Monoclinic Ga6AlSb7 from first principles

The starting structure is that of GaSb (F-43m), with 1/7 of the Ga replaced by Al in one ordered arrangement.

Method
We optimised the atoms and lattice with plane-wave PBE in VASP, keeping the symmetry. We then ran the hybrid PBE0 (VASP) on the result. For comparison we relaxed it with the machine-learned potential PET-OMat-S.

Computing times, on virtual CPUs of a shared server
Method | k-points | One run
PBE (VASP) | 6×6×3 | 4.2 min on 12 CPUs
SCAN (VASP) | 6×6×3 | 6.7 min on 16 CPUs
PBE0 (VASP) | 3×3×2 | 11 min on 16 CPUs
PET-OMat-S | n/a | under 1 s on 1 CPU
One run is the wall time to compute the 14-atom cell from scratch, at fixed geometry with those k-points, plus any analysis of its bands, orbitals and charges, which differs between methods.

Structure
The crystal is monoclinic (Cm). Its primitive cell in POSCAR format:
Ga6AlSb7
1.0
0 -4.4075 0
-9.5671 2.2037 -0.0042
4.0239 0 -9.9877
Al Ga Sb
1 6 7
Direct
0.4288 0.8575 0.2857
0.0001 0.0001 0.9996
0.7141 0.4282 0.1426
0.1432 0.2864 0.4286
0.8573 0.7145 0.5721
0.5716 0.1432 0.7145
0.2856 0.5711 0.857
0.5713 0.1426 0.9641
0.2854 0.5708 0.1069
0.0002 0.0004 0.2499
0.7144 0.4289 0.393
0.4286 0.8571 0.5362
0.1427 0.2855 0.6783
0.8569 0.7138 0.8216

Al has 4 Sb at 2.70 Å; Ga has 4 Sb at 2.69 Å.

Stability
At 0 K, PET-OMat-S finds no imaginary vibration in a supercell of 56 atoms.

Properties
Band gap (eV): PBE gives 0.00, PBE0 gives 1.19
Formation energy (eV/atom): PBE gives −0.161, PET-OMat-S gives −0.141
Volume per atom (Å³): PBE gives 30.09, PET-OMat-S gives 30.05
Bulk modulus (GPa): PET-OMat-S gives 46

It has no band gap in PBE.